Relaxed structures from a DFT study of Cl on O's site in ZrO2 (Pca21)

They can include metastable forms and reference structures, such as a clean host or a free molecule. Learned potentials proposed many of the starting structures, and made any amorphous part.

A periodic cell (ClO127Zr64, charge -3), relaxed in r2SCAN:
192
Lattice="0 10.1442 10.1948 0 10.1442 -10.1948 -10.5722 10.1442 0" pbc="T T T"
O -1.248 10.302 -8.975
O -3.924 15.011 -8.908
O -6.521 15.404 -8.901
O -9.095 20.116 -8.919
O -2.009 13.164 -8.285
O -7.213 18.083 -8.306
Zr -0.149 8.98 -7.678
Zr -2.793 11.365 -7.68
Zr -5.493 14.018 -7.617
Zr -8.098 16.365 -7.614
O -1.393 10.366 -6.399
O -4.119 15.029 -6.351
O -9.308 20.052 -6.372
O -6.778 15.332 -6.333
O -1.554 15.474 -6.251
O -0.706 7.967 -5.845
O -3.352 12.314 -5.815
O -6.022 12.986 -5.796
O -8.645 17.379 -5.806
O -3.411 17.438 -5.839
O -6.011 18.04 -5.822
O -0.701 13.108 -5.692
O -8.535 22.359 -5.712
Zr -2.463 8.967 -5.143
Zr -5.135 11.293 -5.109
Zr -10.434 16.384 -5.085
Zr -5.161 16.358 -5.067
Zr -7.785 19.053 -5.072
Zr -10.373 21.513 -5.112
Zr -7.87 13.893 -4.994
Zr -2.511 13.989 -5.041
O -1.203 5.2 -3.812
O -3.86 9.929 -3.826
O -6.504 10.296 -3.836
O -1.221 10.337 -3.845
O -3.865 15.024 -3.794
O -9.131 15.107 -3.833
O -6.491 15.345 -3.8
O -1.223 15.4 -3.783
O -9.149 20.085 -3.813
O -3.869 20.078 -3.797
O -6.499 20.455 -3.783
O -9.134 25.169 -3.762
O -1.939 7.928 -3.331
O -4.571 12.309 -3.28
O -9.868 17.428 -3.307
O -4.589 17.388 -3.25
O -7.201 18.058 -3.307
O -1.944 18.104 -3.279
O -9.872 22.459 -3.252
O -7.194 12.993 -3.204
O -1.962 13.024 -3.217
O -7.201 23.14 -3.224
Zr -2.779 6.24 -2.553
Zr -5.457 8.957 -2.559
Zr -0.168 8.961 -2.582
Zr -2.809 11.296 -2.559
Zr -0.159 14.036 -2.555
Zr -8.073 16.363 -2.597
Zr -2.79 16.4 -2.55
Zr -0.156 3.726 -2.497
Zr -8.257 11.322 -2.486
Zr -5.451 13.991 -2.531
Zr -5.477 19.079 -2.505
Zr -8.093 21.431 -2.524
O -1.415 5.225 -1.281
O -4.051 9.921 -1.269
O -1.444 10.32 -1.282
O -9.329 14.968 -1.283
O -4.066 15.002 -1.258
O -6.711 15.383 -1.269
O -1.43 15.397 -1.255
O -9.402 20.076 -1.268
O -4.107 20.09 -1.255
O -1.491 20.364 -1.299
O -6.674 10.337 -1.249
O -6.771 20.411 -1.229
O -9.37 25.147 -1.246
O -8.645 17.378 -0.881
O -0.765 7.917 -0.812
O -0.746 2.868 -0.667
O -3.349 7.227 -0.708
O -5.979 7.924 -0.728
O -8.644 12.313 -0.675
O -3.37 12.312 -0.728
O -5.997 13.027 -0.672
O -0.722 13.019 -0.727
O -3.371 17.374 -0.72
O -6.025 18.053 -0.695
O -0.71 18.07 -0.708
O -3.346 22.449 -0.688
O -8.642 22.474 -0.737
O -5.99 23.147 -0.727
O -8.581 27.447 -0.639
Zr -10.408 11.181 -0.257
Zr -10.394 16.397 -0.102
Zr -2.482 3.878 0.027
Zr -5.133 6.207 -0.028
Zr -7.722 8.914 0.014
Zr -2.472 8.944 -0.008
Zr -5.118 11.306 -0.011
Zr -7.771 14.039 0.022
Zr -2.482 14.018 -0.019
Zr -5.148 16.356 0.003
Zr -2.507 19.059 0.022
Zr -5.158 21.441 0.015
Zr -10.419 21.457 -0.006
Zr -7.783 24.167 -0.009
Zr -10.405 26.548 0.01
Zr -7.86 18.972 0.101
O -9.122 20.189 1.248
O -1.312 5.444 1.254
O -3.84 9.94 1.283
O -6.444 10.278 1.318
O -1.195 10.285 1.261
O -3.871 15.003 1.285
O -9.244 15.055 1.288
O -6.53 15.343 1.27
O -1.227 15.392 1.284
O -3.866 20.09 1.284
O -6.486 20.419 1.287
O -9.144 25.154 1.3
O -9.67 17.685 1.414
O -4.586 7.251 1.788
O -4.597 12.312 1.841
O -1.95 13.004 1.789
O -4.573 17.38 1.818
O -1.935 18.08 1.841
O -9.871 22.499 1.776
O -7.2 23.143 1.762
O -9.868 27.549 1.842
O -1.945 7.964 1.875
O -7.263 12.973 1.855
O -7.198 18.064 1.89
O -4.604 22.454 1.851
Cl -10.05 12.289 2.024
Zr -2.89 6.272 2.545
Zr -2.796 11.32 2.539
Zr -0.16 14.02 2.534
Zr -2.811 16.377 2.546
Zr -8.065 21.452 2.485
Zr -5.409 8.906 2.583
Zr -0.164 8.86 2.57
Zr -7.91 11.203 2.624
Zr -5.464 14.031 2.551
Zr -8.259 16.401 2.642
Zr -5.439 19.075 2.555
Zr -0.265 4.333 2.697
O -4.059 9.954 3.839
O -1.425 10.335 3.789
O -4.062 15.001 3.832
O -6.677 15.398 3.836
O -1.447 15.402 3.835
O -9.327 20.06 3.784
O -4.038 20.095 3.816
O -6.697 20.467 3.816
O -9.414 25.156 3.843
O -6.641 10.255 3.889
O -9.237 14.84 3.971
O -8.641 22.462 4.192
O -0.756 12.994 4.293
O -0.709 8.024 4.445
O -3.35 12.312 4.391
O -5.983 12.98 4.365
O -8.616 17.414 4.426
O -3.358 17.399 4.363
O -5.971 18.109 4.414
Zr -10.395 21.456 4.99
Zr -2.477 8.969 5.086
Zr -5.098 11.309 5.128
Zr -7.727 14.006 5.134
Zr -2.465 14.022 5.095
Zr -10.382 16.406 5.085
Zr -5.126 16.387 5.097
Zr -7.749 19.13 5.111
O -1.24 10.388 6.33
O -9.205 20.123 6.338
O -3.846 15.013 6.38
O -6.492 15.384 6.391
O -9.634 22.745 6.483
O -4.556 12.325 6.932
O -1.909 12.979 6.923
O -4.578 17.379 6.947
O -7.216 18.092 6.939
O -9.829 17.434 6.951
Zr -0.169 9.01 7.6
Zr -2.811 11.301 7.65
Zr -5.447 14.018 7.655
Zr -8.116 16.412 7.666
O -4.057 15 8.924
O -6.699 15.372 8.926
O -9.224 19.826 8.951

A periodic cell (ClO63Zr32, charge -3, atomic moments summing to 1.5 μB), relaxed in r2SCAN:
96
Lattice="10.5722 0 0 5.2861 -10.1442 0 5.2861 0 -10.1948" pbc="T T T"
Zr 16.04 -8.978 -10.177
Zr 18.696 -6.252 -10.191
Zr 8.16 -1.229 -10.168
Zr 13.29 -1.319 -10.081
O 19.966 -9.987 -8.966
O 9.246 -4.607 -8.984
O 14.747 -10.034 -8.889
O 17.225 -5.264 -8.934
O 11.926 -5.193 -8.95
O 14.591 -4.907 -8.945
O 11.575 -2.553 -8.858
O 6.788 -0.164 -8.926
O 12.099 -0.035 -8.947
O 16.557 -7.914 -8.365
O 13.909 -7.31 -8.393
O 6.005 -2.856 -8.386
O 8.592 -7.101 -8.347
O 13.995 -2.193 -8.307
Cl 11.153 -7.936 -8.213
O 8.672 -2.142 -8.247
Zr 18.39 -8.88 -7.701
Zr 15.682 -6.215 -7.673
Zr 7.708 -3.878 -7.653
Zr 5.159 -1.143 -7.669
Zr 13.276 -9.086 -7.608
Zr 12.91 -3.867 -7.6
Zr 10.297 -5.769 -7.511
Zr 10.508 -1.424 -7.507
O 9.22 -9.863 -6.398
O 6.481 -5.254 -6.381
O 14.476 -4.829 -6.378
O 6.581 -0.192 -6.379
O 11.87 -0.153 -6.405
O 14.543 -9.993 -6.332
O 11.986 -5.401 -6.293
O 9.001 -4.741 -6.212
O 7.251 -7.947 -5.857
O 15.167 -7.271 -5.87
O 12.497 -2.766 -5.868
O 7.179 -2.838 -5.816
O 4.601 -2.115 -5.817
O 12.619 -8.043 -5.735
O 9.889 -7.143 -5.716
O 9.89 -2.112 -5.653
Zr 10.78 -3.926 -5.165
Zr 16.069 -8.966 -5.131
Zr 10.785 -8.887 -5.124
Zr 13.434 -6.26 -5.096
Zr 5.433 -3.857 -5.127
Zr 8.094 -1.181 -5.077
Zr 13.421 -1.106 -5.134
Zr 8.069 -6.288 -5.044
O 9.361 -9.925 -3.836
O 14.64 -9.913 -3.812
O 12.024 -5.267 -3.791
O 6.695 -5.225 -3.848
O 9.375 -4.902 -3.791
O 14.652 -4.888 -3.829
O 6.71 -0.178 -3.812
O 11.986 -0.181 -3.842
O 6.042 -7.876 -3.408
O 11.285 -7.964 -3.253
O 13.933 -7.276 -3.257
O 5.989 -2.868 -3.308
O 3.351 -2.185 -3.324
O 8.636 -2.188 -3.287
O 8.622 -7.259 -3.224
O 11.311 -2.887 -3.243
Zr 5.114 -6.281 -2.571
Zr 10.423 -6.257 -2.551
Zr 7.801 -3.909 -2.624
Zr 5.121 -1.164 -2.586
Zr 10.395 -1.189 -2.57
Zr 7.721 -8.976 -2.513
Zr 13.064 -8.977 -2.529
Zr 13.047 -3.862 -2.541
O 14.364 -10.071 -1.275
O 9.163 -9.957 -1.251
O 6.539 -5.324 -1.31
O 11.793 -5.272 -1.271
O 3.894 -4.927 -1.306
O 9.15 -4.899 -1.28
O 1.332 -0.43 -1.254
O 6.467 -0.204 -1.265
O 7.241 -2.914 -0.912
O 4.553 -7.331 -0.788
O 4.549 -2.236 -0.83
O 7.207 -7.996 -0.728
O 12.504 -7.939 -0.726
O 9.853 -7.264 -0.711
O 1.982 -2.961 -0.659
O 9.858 -2.224 -0.706
Zr 5.437 -9.133 -0.232
Zr 5.496 -3.9 -0.115
Zr 8.091 -6.265 -0.016
Zr 10.723 -3.908 -0.013

A periodic cell (ClO63Zr32, charge +1), relaxed in HSE06:
96
Lattice="10.5722 0 0 5.2861 -10.1442 0 5.2861 0 -10.1948" pbc="T T T"
Zr 13.364 -6.289 -10.19
Zr 18.635 -6.266 -10.177
Zr 8.11 -1.217 -10.191
O 19.942 -9.983 -8.993
O 6.764 -0.147 -8.975
O 14.721 -10.002 -8.903
O 11.938 -5.273 -8.893
O 17.232 -5.239 -8.92
O 14.608 -4.91 -8.911
O 9.259 -4.75 -8.92
O 12.035 -0.173 -8.925
O 16.573 -7.941 -8.389
O 13.909 -7.323 -8.385
O 11.281 -2.904 -8.383
O 5.976 -2.84 -8.409
O 13.925 -2.197 -8.384
O 8.593 -7.151 -8.327
O 8.627 -2.138 -8.315
Cl 11.116 -8.035 -8.162
Zr 18.334 -8.921 -7.657
Zr 7.668 -3.818 -7.662
Zr 5.132 -1.15 -7.661
Zr 13.271 -9.085 -7.604
Zr 15.685 -6.254 -7.637
Zr 13.061 -3.882 -7.637
Zr 10.476 -1.226 -7.623
Zr 10.247 -5.897 -7.542
O 9.183 -9.922 -6.407
O 6.463 -5.229 -6.365
O 14.4 -4.908 -6.357
O 6.567 -0.197 -6.396
O 11.829 -0.152 -6.389
O 14.514 -10.007 -6.336
O 11.752 -5.185 -6.332
O 9.076 -4.781 -6.322
O 4.582 -2.185 -5.862
O 12.575 -7.99 -5.769
O 7.226 -7.936 -5.824
O 15.157 -7.293 -5.845
O 9.86 -7.162 -5.757
O 7.188 -2.864 -5.824
O 12.508 -2.833 -5.845
O 9.892 -2.184 -5.788
Zr 16.057 -8.962 -5.08
Zr 10.771 -8.912 -5.133
Zr 8.078 -6.263 -5.058
Zr 13.386 -6.275 -5.071
Zr 5.434 -3.877 -5.078
Zr 8.092 -1.211 -5.086
Zr 13.416 -1.163 -5.121
Zr 10.762 -3.838 -5.016
O 12.026 -0.18 -3.851
O 9.383 -9.952 -3.842
O 14.648 -9.975 -3.832
O 6.719 -5.251 -3.805
O 12.038 -5.243 -3.798
O 9.375 -4.896 -3.793
O 14.669 -4.912 -3.803
O 6.716 -0.179 -3.837
O 6.005 -7.975 -3.257
O 11.288 -7.943 -3.292
O 8.627 -7.265 -3.257
O 13.946 -7.281 -3.277
O 6.011 -2.874 -3.275
O 3.378 -2.21 -3.308
O 8.651 -2.231 -3.302
O 11.321 -2.887 -3.25
Zr 7.798 -8.976 -2.562
Zr 13.036 -8.959 -2.582
Zr 5.125 -1.181 -2.566
Zr 10.395 -1.216 -2.598
Zr 5.123 -6.281 -2.529
Zr 10.409 -6.264 -2.54
Zr 7.766 -3.908 -2.54
Zr 13.089 -3.893 -2.525
O 9.144 -9.98 -1.268
O 14.426 -10 -1.33
O 6.501 -5.274 -1.262
O 11.774 -5.256 -1.267
O 3.862 -4.934 -1.256
O 9.13 -4.913 -1.256
O 1.23 -0.251 -1.347
O 6.503 -0.186 -1.283
O 9.854 -2.207 -0.761
O 7.179 -7.984 -0.726
O 12.498 -7.95 -0.741
O 4.551 -7.319 -0.727
O 9.837 -7.288 -0.736
O 1.946 -2.905 -0.701
O 7.212 -2.895 -0.728
O 4.572 -2.219 -0.748
Zr 5.41 -9.085 -0.206
Zr 10.754 -8.965 -0.01
Zr 5.461 -3.892 -0.028
Zr 10.711 -3.902 -0.015
Zr 8.089 -1.204 -0.003

A periodic cell (ClO63Zr32, charge -1), relaxed in HSE06:
96
Lattice="10.5722 0 0 5.2861 -10.1442 0 5.2861 0 -10.1948" pbc="T T T"
Zr 16.035 -8.967 -10.163
Zr 18.646 -6.256 -10.185
Zr 8.12 -1.22 -10.187
Zr 13.27 -1.325 -10.067
O 19.977 -10.001 -8.962
O 14.601 -4.944 -8.953
O 9.265 -4.697 -8.972
O 6.783 -0.153 -8.965
O 14.748 -10.054 -8.889
O 11.909 -5.211 -8.93
O 17.234 -5.237 -8.931
O 12.114 -0.02 -8.938
O 11.566 -2.541 -8.848
O 16.566 -7.9 -8.369
O 13.904 -7.342 -8.397
O 6.01 -2.845 -8.412
O 8.597 -7.115 -8.339
O 8.674 -2.177 -8.31
O 13.986 -2.216 -8.324
Cl 11.137 -7.983 -8.168
Zr 18.362 -8.875 -7.659
Zr 7.68 -3.852 -7.668
Zr 5.139 -1.165 -7.654
Zr 13.284 -9.108 -7.604
Zr 15.664 -6.229 -7.649
Zr 12.896 -3.876 -7.582
Zr 10.315 -5.796 -7.54
Zr 10.486 -1.401 -7.53
O 9.196 -9.903 -6.399
O 6.469 -5.246 -6.39
O 14.432 -4.882 -6.374
O 6.575 -0.209 -6.397
O 11.836 -0.172 -6.397
O 14.524 -10.015 -6.326
O 11.909 -5.417 -6.257
O 9.038 -4.823 -6.291
O 7.221 -7.962 -5.808
O 15.164 -7.298 -5.844
O 7.186 -2.87 -5.844
O 12.495 -2.803 -5.846
O 4.591 -2.155 -5.835
O 12.609 -8.057 -5.737
O 9.869 -7.182 -5.728
O 9.854 -2.146 -5.702
Zr 16.048 -8.997 -5.092
Zr 10.786 -8.902 -5.129
Zr 8.08 -6.291 -5.064
Zr 13.412 -6.289 -5.075
Zr 5.415 -3.888 -5.119
Zr 10.777 -3.896 -5.14
Zr 8.074 -1.204 -5.073
Zr 13.421 -1.131 -5.123
O 12.02 -0.177 -3.851
O 14.638 -9.979 -3.808
O 9.374 -9.947 -3.834
O 6.688 -5.279 -3.844
O 12.029 -5.246 -3.783
O 9.364 -4.914 -3.819
O 14.655 -4.921 -3.821
O 6.705 -0.188 -3.811
O 5.992 -7.984 -3.264
O 11.278 -7.949 -3.279
O 5.985 -2.885 -3.332
O 11.307 -2.874 -3.265
O 3.357 -2.206 -3.332
O 8.624 -2.232 -3.307
O 8.61 -7.269 -3.235
O 13.934 -7.302 -3.247
Zr 10.411 -6.254 -2.557
Zr 7.766 -3.935 -2.616
Zr 10.356 -1.254 -2.576
Zr 5.118 -1.195 -2.579
Zr 7.775 -8.98 -2.549
Zr 13.027 -8.984 -2.535
Zr 5.1 -6.297 -2.547
Zr 13.05 -3.875 -2.541
O 9.108 -9.988 -1.257
O 14.372 -10.031 -1.287
O 6.503 -5.3 -1.292
O 11.759 -5.25 -1.266
O 3.853 -4.948 -1.291
O 9.119 -4.923 -1.288
O 1.198 -0.259 -1.339
O 6.436 -0.186 -1.26
O 7.209 -2.897 -0.923
O 4.52 -2.251 -0.832
O 7.165 -7.996 -0.723
O 12.484 -7.931 -0.738
O 4.545 -7.336 -0.733
O 9.828 -7.289 -0.734
O 1.927 -2.897 -0.707
O 9.823 -2.23 -0.729
Zr 5.372 -9.112 -0.191
Zr 5.487 -3.876 -0.104
Zr 8.088 -6.294 -0.015
Zr 10.692 -3.912 -0.012

A periodic cell (ClO63Zr32, charge -3), relaxed in HSE06:
96
Lattice="10.5722 0 0 5.2861 -10.1442 0 5.2861 0 -10.1948" pbc="T T T"
Zr 18.66 -6.227 -10.184
Zr 8.163 -1.21 -10.177
Zr 13.295 -1.322 -10.073
O 19.96 -10.013 -8.985
O 12.092 -0.038 -8.969
O 14.752 -10.049 -8.896
O 11.906 -5.204 -8.909
O 17.243 -5.233 -8.903
O 14.608 -4.921 -8.941
O 9.272 -4.691 -8.946
O 6.811 -0.142 -8.925
O 11.548 -2.563 -8.832
O 16.565 -7.897 -8.417
O 13.897 -7.323 -8.412
O 8.61 -7.108 -8.366
O 6.012 -2.838 -8.388
O 8.678 -2.185 -8.271
O 13.975 -2.212 -8.302
Cl 11.128 -7.967 -8.194
Zr 18.398 -8.888 -7.747
Zr 15.675 -6.225 -7.662
Zr 5.144 -1.14 -7.67
Zr 13.276 -9.078 -7.601
Zr 7.68 -3.86 -7.622
Zr 12.881 -3.871 -7.56
Zr 10.282 -5.799 -7.484
Zr 10.478 -1.413 -7.533
O 14.53 -10.021 -6.359
O 9.203 -9.898 -6.426
O 6.413 -5.227 -6.365
O 14.411 -4.876 -6.364
O 6.572 -0.189 -6.387
O 11.859 -0.187 -6.421
O 11.894 -5.413 -6.227
O 8.986 -4.862 -6.243
O 17.817 -7.955 -5.995
O 15.123 -7.323 -5.935
O 7.192 -2.84 -5.834
O 12.5 -2.801 -5.824
O 4.592 -2.143 -5.836
O 12.609 -8.037 -5.739
O 9.851 -7.193 -5.689
O 9.865 -2.137 -5.69
Zr 16.093 -8.966 -5.186
Zr 10.784 -8.896 -5.122
Zr 13.435 -6.27 -5.068
Zr 5.422 -3.871 -5.074
Zr 10.772 -3.884 -5.099
Zr 8.09 -1.179 -5.075
Zr 13.442 -1.116 -5.129
Zr 7.994 -6.405 -4.927
O 9.385 -9.966 -3.879
O 14.639 -9.901 -3.86
O 11.969 -0.144 -3.862
O 12.065 -5.231 -3.766
O 6.77 -5.118 -3.845
O 14.701 -4.954 -3.811
O 9.409 -4.915 -3.791
O 6.723 -0.167 -3.816
O 6.263 -7.633 -3.729
O 11.322 -7.94 -3.272
O 13.991 -7.317 -3.256
O 6.008 -2.814 -3.318
O 3.372 -2.203 -3.342
O 8.668 -2.171 -3.307
O 8.672 -7.273 -3.161
O 11.33 -2.839 -3.235
Zr 7.824 -3.868 -2.613
Zr 5.113 -1.143 -2.584
Zr 10.41 -1.109 -2.571
Zr 7.593 -8.954 -2.472
Zr 13.065 -8.994 -2.538
Zr 5.133 -6.414 -2.479
Zr 10.432 -6.257 -2.542
Zr 13.063 -3.853 -2.523
O 14.345 -10.091 -1.278
O 9.149 -9.944 -1.266
O 6.538 -5.303 -1.288
O 11.788 -5.256 -1.256
O 3.892 -4.921 -1.287
O 9.155 -4.888 -1.276
O 6.458 -0.181 -1.28
O 1.359 -0.451 -1.227
O 7.227 -2.905 -0.897
O 4.545 -2.236 -0.83
O 7.193 -7.946 -0.696
O 12.513 -7.931 -0.745
O 4.533 -7.269 -0.688
O 9.863 -7.242 -0.697
O 9.854 -2.228 -0.702
O 1.989 -2.963 -0.647
Zr 5.44 -9.102 -0.266
Zr 5.492 -3.892 -0.11
Zr 10.747 -8.965 -0.001
Zr 8.115 -6.239 -0.006
Zr 10.726 -3.885 -0.008

A periodic cell (ClO63Zr32, charge -2, net moment 1 μB), relaxed in HSE06:
96
Lattice="10.5722 0 0 5.2861 -10.1442 0 5.2861 0 -10.1948" pbc="T T T"
Zr 16.034 -8.972 -10.16
Zr 18.665 -6.261 -10.172
Zr 8.128 -1.232 -10.174
Zr 13.272 -1.329 -10.066
O 19.995 -10.007 -8.961
O 11.933 -5.173 -8.951
O 14.61 -4.944 -8.952
O 9.247 -4.651 -8.982
O 6.784 -0.15 -8.962
O 12.138 0 -8.962
O 14.748 -10.049 -8.891
O 17.229 -5.252 -8.936
O 11.577 -2.531 -8.849
O 16.552 -7.911 -8.366
O 13.902 -7.332 -8.393
O 6.01 -2.848 -8.416
O 8.569 -7.13 -8.345
O 8.669 -2.16 -8.291
O 14.001 -2.212 -8.333
Cl 11.146 -7.941 -8.185
Zr 18.366 -8.871 -7.663
Zr 15.671 -6.227 -7.659
Zr 7.696 -3.88 -7.664
Zr 5.151 -1.171 -7.655
Zr 13.278 -9.101 -7.607
Zr 12.907 -3.874 -7.587
Zr 10.317 -5.763 -7.478
Zr 10.483 -1.435 -7.5
O 9.201 -9.89 -6.399
O 6.467 -5.254 -6.392
O 14.48 -4.851 -6.377
O 6.573 -0.198 -6.397
O 11.834 -0.16 -6.407
O 14.522 -10.015 -6.325
O 12.033 -5.405 -6.302
O 8.953 -4.755 -6.231
O 12.468 -2.773 -5.878
O 7.222 -7.961 -5.808
O 15.17 -7.299 -5.848
O 7.156 -2.843 -5.842
O 4.579 -2.147 -5.836
O 12.607 -8.055 -5.733
O 9.871 -7.16 -5.704
O 9.861 -2.152 -5.686
Zr 10.766 -3.969 -5.195
Zr 16.047 -8.998 -5.097
Zr 10.787 -8.894 -5.124
Zr 8.067 -6.284 -5.056
Zr 13.444 -6.282 -5.085
Zr 5.423 -3.88 -5.129
Zr 8.076 -1.209 -5.077
Zr 13.412 -1.13 -5.134
O 12.017 -0.183 -3.856
O 14.643 -9.984 -3.807
O 9.371 -9.949 -3.833
O 6.678 -5.274 -3.843
O 12.02 -5.282 -3.789
O 9.358 -4.933 -3.797
O 14.649 -4.92 -3.825
O 6.704 -0.192 -3.816
O 5.992 -7.985 -3.269
O 11.27 -7.962 -3.27
O 5.978 -2.887 -3.325
O 11.301 -2.897 -3.252
O 3.347 -2.212 -3.336
O 8.614 -2.234 -3.299
O 8.603 -7.278 -3.227
O 13.934 -7.313 -3.245
Zr 5.092 -6.302 -2.552
Zr 7.766 -3.939 -2.611
Zr 13.033 -3.885 -2.551
Zr 10.36 -1.273 -2.581
Zr 5.111 -1.2 -2.579
Zr 7.769 -8.985 -2.547
Zr 13.025 -8.988 -2.531
Zr 10.408 -6.263 -2.549
O 9.1 -9.996 -1.256
O 14.365 -10.036 -1.283
O 6.499 -5.313 -1.3
O 11.756 -5.248 -1.267
O 3.854 -4.958 -1.301
O 9.111 -4.927 -1.28
O 1.195 -0.267 -1.341
O 6.427 -0.187 -1.268
O 7.209 -2.901 -0.921
O 4.527 -2.251 -0.824
O 7.171 -7.997 -0.725
O 12.48 -7.921 -0.746
O 4.542 -7.348 -0.746
O 9.827 -7.293 -0.727
O 1.933 -2.901 -0.709
O 9.825 -2.235 -0.734
Zr 5.376 -9.117 -0.19
Zr 5.482 -3.896 -0.099
Zr 8.08 -6.289 -0.007
Zr 10.697 -3.912 -0.01

A periodic cell (ClO63Zr32, net moment 1 μB), relaxed in HSE06:
96
Lattice="10.5722 0 0 5.2861 -10.1442 0 5.2861 0 -10.1948" pbc="T T T"
Zr 13.357 -6.285 -10.182
Zr 18.65 -6.278 -10.171
Zr 8.117 -1.233 -10.172
O 19.947 -9.997 -8.997
O 6.754 -0.147 -8.972
O 14.713 -9.997 -8.907
O 17.223 -5.262 -8.92
O 11.972 -5.226 -8.912
O 14.616 -4.916 -8.906
O 9.22 -4.666 -8.94
O 12.03 -0.179 -8.93
O 16.545 -7.962 -8.382
O 13.902 -7.314 -8.372
O 8.542 -7.186 -8.354
O 5.986 -2.851 -8.401
O 11.279 -2.896 -8.372
O 13.932 -2.198 -8.387
O 8.62 -2.118 -8.288
Cl 11.115 -7.994 -8.196
Zr 18.329 -8.926 -7.662
Zr 5.14 -1.161 -7.667
Zr 13.262 -9.085 -7.605
Zr 15.69 -6.259 -7.64
Zr 7.695 -3.864 -7.639
Zr 13.064 -3.883 -7.633
Zr 10.462 -1.228 -7.614
Zr 10.218 -5.899 -7.536
O 9.188 -9.916 -6.409
O 6.475 -5.237 -6.364
O 14.428 -4.895 -6.361
O 6.563 -0.194 -6.398
O 11.83 -0.15 -6.386
O 14.512 -9.991 -6.333
O 11.813 -5.177 -6.318
O 9.082 -4.7 -6.234
O 4.578 -2.178 -5.858
O 12.565 -7.991 -5.773
O 7.221 -7.93 -5.827
O 15.155 -7.284 -5.836
O 7.174 -2.849 -5.803
O 12.508 -2.821 -5.845
O 9.905 -2.157 -5.767
O 9.844 -7.171 -5.741
Zr 16.056 -8.958 -5.083
Zr 10.768 -8.915 -5.129
Zr 8.086 -6.253 -5.055
Zr 13.381 -6.26 -5.091
Zr 5.44 -3.873 -5.084
Zr 8.096 -1.21 -5.089
Zr 13.412 -1.16 -5.123
Zr 10.761 -3.866 -5.036
O 12.024 -0.181 -3.852
O 9.379 -9.954 -3.837
O 14.649 -9.975 -3.829
O 12.03 -5.256 -3.791
O 6.711 -5.249 -3.805
O 9.377 -4.904 -3.76
O 14.658 -4.908 -3.811
O 6.715 -0.181 -3.836
O 6.002 -7.98 -3.256
O 11.277 -7.95 -3.286
O 13.933 -7.282 -3.288
O 6 -2.881 -3.264
O 3.371 -2.211 -3.303
O 8.641 -2.231 -3.292
O 8.62 -7.268 -3.245
O 11.316 -2.897 -3.248
Zr 7.794 -8.979 -2.557
Zr 13.033 -8.956 -2.58
Zr 5.12 -1.188 -2.558
Zr 10.395 -1.228 -2.603
Zr 5.112 -6.286 -2.545
Zr 10.407 -6.27 -2.523
Zr 7.764 -3.913 -2.535
Zr 13.08 -3.899 -2.524
O 9.14 -9.987 -1.264
O 14.416 -10.016 -1.333
O 6.498 -5.294 -1.268
O 11.773 -5.255 -1.263
O 3.87 -4.949 -1.268
O 1.23 -0.263 -1.348
O 6.499 -0.191 -1.284
O 9.125 -4.916 -1.242
O 4.541 -7.345 -0.759
O 9.858 -2.215 -0.76
O 7.182 -7.993 -0.722
O 12.487 -7.953 -0.749
O 9.834 -7.293 -0.724
O 1.947 -2.91 -0.701
O 7.212 -2.897 -0.733
O 4.573 -2.223 -0.739
Zr 5.407 -9.101 -0.214
Zr 10.751 -8.971 -0.009
Zr 5.461 -3.918 -0.017
Zr 10.717 -3.909 -0.001
Zr 8.086 -1.214 -0.002
